Relaxed structures: FeCoPd

One point defect at a time was put into FeCoPd: Pd vacancy; Fe-on-Pd antisite. The perfect cell has 27 atoms. Its lattice was held, and the atoms relaxed.

A neutral Pd vacancy in FeCoPd (I4mm), 27-atom cell, spin-polarized, relaxed in PBE (VASP):
{"group": "I4mm", "cell": {"a": 8.435, "c": 9.83}, "sites": [["Co", "2a", 0, 0, 0.6823], ["Co", "8c", 0.1633, 0.1633, 0.1794], ["Co", "8d", 0, 0.3356, 0.6829], ["Fe", "2a", 0, 0, 0.3213], ["Fe", "8c", 0.1652, 0.1652, 0.8194], ["Fe", "8d", 0, 0.3306, 0.3181], ["Pd", "8c", 0.168, 0.168, 0.5018], ["Pd", "8d", 0, 0.3299, 0.9977]]}

A neutral Fe-on-Pd antisite in FeCoPd (I4mm), 27-atom cell, spin-polarized, relaxed in PBE (VASP):
{"group": "I4mm", "cell": {"a": 8.435, "c": 9.83}, "sites": [["Co", "2a", 0, 0, 0.69], ["Co", "8c", 0.1631, 0.1631, 0.175], ["Co", "8d", 0, 0.3315, 0.6836], ["Fe", "2a", 0, 0, 0.0044], ["Fe", "2a", 0, 0, 0.3164], ["Fe", "8c", 0.1672, 0.1672, 0.8233], ["Fe", "8d", 0, 0.3317, 0.3158], ["Pd", "8c", 0.1653, 0.1653, 0.5009], ["Pd", "8d", 0, 0.334, 0.9987]]}
